Computed properties of Ba2IrPtGe (P4/nmm)

The starting structure is a calculated one from the Alexandria database (agm004989593).

How was it computed?
r2SCAN: meta-GGA DFT (our DFT code), gave the structure
PBEsol: plane-wave DFT (our DFT code), relaxed for itself
PET-MAD-S 1.6: machine-learned potential, relaxed for itself
HISS: hybrid DFT (our DFT code), relaxed for itself

Computing times, on virtual CPUs of a shared AMD EPYC server
Method | k-points | One run
r2SCAN (our DFT code) | 7×7×2 | 76 s on 1 CPU
r2SCAN (VASP) | 7×7×2 | not given
PBEsol (our DFT code) | 7×7×2 | 43 s on 1 CPU
r2SCAN+SOC (our DFT code) | 7×7×2 | 1.8 min on 2 CPUs
HISS (our DFT code) | 7×7×2 | 41 s on 6 CPUs
HSE06 (our DFT code) | 7×7×2 | 34 s on 6 CPUs
PET-MAD-S 1.6 | n/a | under 1 s on 1 CPU
One run is the wall time to compute the 10-atom cell from scratch, at fixed geometry with those k-points, plus any analysis of its bands, orbitals and charges, which differs between methods.

HISS tends to make a metal's bands too wide and its moments too large, so a GGA is often nearer to measurement. HISS is a doubly range-separated hybrid on PBE, with exact exchange only at middle range. The density of states is a broadened average over interpolated bands, and can be 20% or more from the value at the Fermi level itself.

Where are the atoms?
The crystal is tetragonal (P4/nmm). Its primitive cell in POSCAR format:
Ba2IrPtGe
1.0
4.3364 0 0
0 4.3364 0
0 0 15.285
Ge Ba Ir Pt
2 4 2 2
Direct
0.5 0 0.9182
0 0.5 0.0818
0.5 0 0.1786
0 0.5 0.8214
0.5 0 0.5951
0 0.5 0.4049
0 0 0
0.5 0.5 0
0.5 0 0.3816
0 0.5 0.6184

What does the calculation predict?
Property | Method and value
Formation energy (eV/atom) | r2SCAN gives −0.734, PBEsol gives −0.613, PET-MAD-S 1.6 gives −0.745
Bulk modulus (GPa) | PBEsol gives 54
Density of states within 0.4 eV of E_F (states/eV per atom) | r2SCAN gives 0.38, PBEsol gives 0.39, HISS gives 0.30
Shear modulus (GPa) | PBEsol gives 20

What is known of its stability?
At 0 K, PBEsol finds no imaginary vibration at the zone centre, though PET-MAD-S 1.6 finds it unstable against strain.